Relaxed structures: SiC

Films of SiC with (110) faces were cut to different thicknesses. Hydrogen caps every broken bond. The in-plane lattice was held at the bulk's, and all atoms relaxed.

SiC (F-43m), relaxed in PBE (GPAW):
{"group": "F-43m", "cell": {"a": 4.386}, "sites": [["C", "4a", 0, 0, 0], ["Si", "4c", 0.25, 0.25, 0.25]]}

The (110) surface of SiC (F-43m), 6.2 Å film, hydrogen-capped, relaxed in PBE (GPAW):
12
Lattice="4.3864 0 0 0 3.1017 0 0 0 20.0439" pbc="T T F"
H 4.109 0 6.454
H 1.586 1.551 6.822
Si 3.274 0 7.708
C 2.214 1.551 7.73
C 4.382 0 9.242
Si 1.087 1.551 9.25
Si 3.28 0 10.794
C 2.189 1.551 10.802
C 0.021 0 12.314
Si 1.081 1.551 12.336
H 3.779 0 13.222
H 1.916 1.551 13.59

The (110) surface of SiC (F-43m), 9.3 Å film, hydrogen-capped, relaxed in PBE (GPAW):
16
Lattice="4.3864 0 0 0 3.1017 0 0 0 23.1395" pbc="T T F"
H 4.112 0 6.452
H 1.588 1.551 6.815
Si 3.275 0 7.704
C 2.215 1.551 7.725
C 4.383 0 9.239
Si 1.089 1.551 9.246
Si 3.285 0 10.793
C 2.188 1.551 10.796
C 4.382 0 12.344
Si 1.092 1.551 12.347
Si 3.282 0 13.894
C 2.19 1.551 13.9
C 0.021 0 15.415
Si 1.082 1.551 15.435
H 3.781 0 16.324
H 1.918 1.551 16.688

The (110) surface of SiC (F-43m), 12.4 Å film, hydrogen-capped, relaxed in PBE (GPAW):
20
Lattice="4.3864 0 0 0 3.1017 0 0 0 26.2352" pbc="T T F"
H 4.113 0 6.448
H 1.589 1.551 6.81
Si 3.276 0 7.7
C 2.215 1.551 7.72
C 4.384 0 9.235
Si 1.089 1.551 9.241
Si 3.286 0 10.789
C 2.189 1.551 10.79
C 4.383 0 12.34
Si 1.094 1.551 12.342
Si 3.287 0 13.893
C 2.19 1.551 13.895
C 4.382 0 15.445
Si 1.092 1.551 15.446
Si 3.283 0 16.994
C 2.191 1.551 17
C 0.022 0 18.515
Si 1.082 1.551 18.535
H 3.782 0 19.425
H 1.92 1.551 19.787

The (110) surface of SiC (F-43m), 15.5 Å film, hydrogen-capped, relaxed in PBE (GPAW):
24
Lattice="4.3864 0 0 0 3.1017 0 0 0 29.3308" pbc="T T F"
H 4.113 0 6.444
H 1.59 1.551 6.806
Si 3.276 0 7.696
C 2.216 1.551 7.716
C 4.385 0 9.231
Si 1.09 1.551 9.237
Si 3.286 0 10.785
C 2.19 1.551 10.786
C 4.384 0 12.336
Si 1.094 1.551 12.338
Si 3.287 0 13.889
C 2.19 1.551 13.89
C 4.384 0 15.441
Si 1.094 1.551 15.442
Si 3.288 0 16.993
C 2.19 1.551 16.995
C 4.383 0 18.545
Si 1.093 1.551 18.546
Si 3.283 0 20.094
C 2.191 1.551 20.1
C 0.023 0 21.615
Si 1.083 1.551 21.635
H 3.783 0 22.525
H 1.92 1.551 22.887
